Relaxed structures: LiHg

One point defect at a time was put into LiHg: Li vacancy; Hg vacancy; N interstitial. The perfect cell has 32 atoms. Its lattice was held, and the atoms relaxed.

LiHg (R-3m), relaxed in PBEsol (VASP):
{"group": "R-3m", "cell": {"a": 3.176, "c": 13.212}, "sites": [["Hg", "3b", 0, 0, 0.5], ["Li", "3a", 0, 0, 0]]}

A neutral Li vacancy in LiHg (R-3m), 32-atom cell, relaxed in PBEsol (VASP):
{"group": "R-3m", "cell": {"a": 12.705, "c": 13.212}, "sites": [["Hg", "3b", 0, 0, 0.5], ["Hg", "9d", 0, 0.5, 0.5], ["Hg", "18g", 0, 0.252, 0.5], ["Hg", "18h", 0.0808, 0.1616, 0.1661], ["Li", "9e", 0, 0.5, 0], ["Li", "18f", 0, 0.2471, 0], ["Li", "18h", 0.0842, 0.1684, 0.6653]]}

A neutral Hg vacancy in LiHg (R-3m), 32-atom cell, relaxed in PBEsol (VASP):
{"group": "R-3m", "cell": {"a": 12.705, "c": 13.212}, "sites": [["Hg", "9d", 0, 0.5, 0.5], ["Hg", "18g", 0, 0.2452, 0.5], ["Hg", "18h", 0.0824, 0.1649, 0.1695], ["Li", "3a", 0, 0, 0], ["Li", "9e", 0, 0.5, 0], ["Li", "18f", 0, 0.249, 0], ["Li", "18h", 0.0837, 0.1674, 0.6646]]}

A neutral N interstitial in LiHg (R-3m), 32-atom cell, relaxed in PBEsol (VASP):
{"group": "P-1", "cell": {"a": 8.556, "b": 8.556, "c": 8.556, "alpha": 95.89, "beta": 95.89, "gamma": 95.89}, "sites": [["Hg", "2i", 0.1132, 0.8886, 0.4949], ["Hg", "2i", 0.1319, 0.4054, 0.0113], ["Hg", "2i", 0.1406, 0.1486, 0.2314], ["Hg", "2i", 0.1437, 0.6346, 0.7304], ["Hg", "2i", 0.3469, 0.3423, 0.7598], ["Hg", "2i", 0.3695, 0.8524, 0.2702], ["Hg", "2i", 0.3815, 0.6168, 0.5044], ["Hg", "2i", 0.3999, 0.1269, 0.0215], ["Li", "2i", 0.0981, 0.0976, 0.8295], ["Li", "2i", 0.1056, 0.6171, 0.2727], ["Li", "2i", 0.1318, 0.3588, 0.4898], ["Li", "2i", 0.1477, 0.8507, 0.0029], ["Li", "2i", 0.3609, 0.1338, 0.4816], ["Li", "2i", 0.3779, 0.8997, 0.7274], ["Li", "2i", 0.3786, 0.6268, 0.9965], ["Li", "2i", 0.3877, 0.3933, 0.2427], ["N", "1a", 0, 0, 0]]}
